Relaxed structures: SrTiO3

Biaxial strain was applied to SrTiO3 in the (001) plane. Positive strain is tensile. The atoms and the rest of the lattice relaxed, so that the only stress is the imposed one.

SrTiO3 (P4mm), -0.8% biaxial strain in the (001) plane, relaxed in PBEsol:
{"group": "P4mm", "cell": {"a": 3.858, "c": 3.935}, "sites": [["O", "1a", 0, 0, 0.563], ["O", "2c", 0, 0.5, 0.0606], ["Sr", "1b", 0.5, 0.5, 0.5865], ["Ti", "1a", 0, 0, 0.0894]]}

SrTiO3 (P4mm), +0.8% biaxial strain in the (001) plane, relaxed in PBEsol:
{"group": "P4mm", "cell": {"a": 3.92, "c": 3.877}, "sites": [["O", "1a", 0, 0, 0.5687], ["O", "2c", 0, 0.5, 0.068], ["Sr", "1b", 0.5, 0.5, 0.5771], ["Ti", "1a", 0, 0, 0.0782]]}

SrTiO3 (P4mm), +1.6% biaxial strain in the (001) plane, relaxed in PBEsol (doubtful):
{"group": "P4mm", "cell": {"a": 3.951, "c": 3.857}, "sites": [["O", "1a", 0, 0, 0.5704], ["O", "2c", 0, 0.5, 0.0701], ["Sr", "1b", 0.5, 0.5, 0.5744], ["Ti", "1a", 0, 0, 0.0749]]}

SrTiO3 (P4mm), +1.6% biaxial strain in the (001) plane, other dimensions held, relaxed in PBEsol:
{"group": "P4mm", "cell": {"a": 3.951, "c": 3.9}, "sites": [["O", "1a", 0, 0, 0.5652], ["O", "2c", 0, 0.5, 0.0647], ["Sr", "1b", 0.5, 0.5, 0.5821], ["Ti", "1a", 0, 0, 0.0832]]}
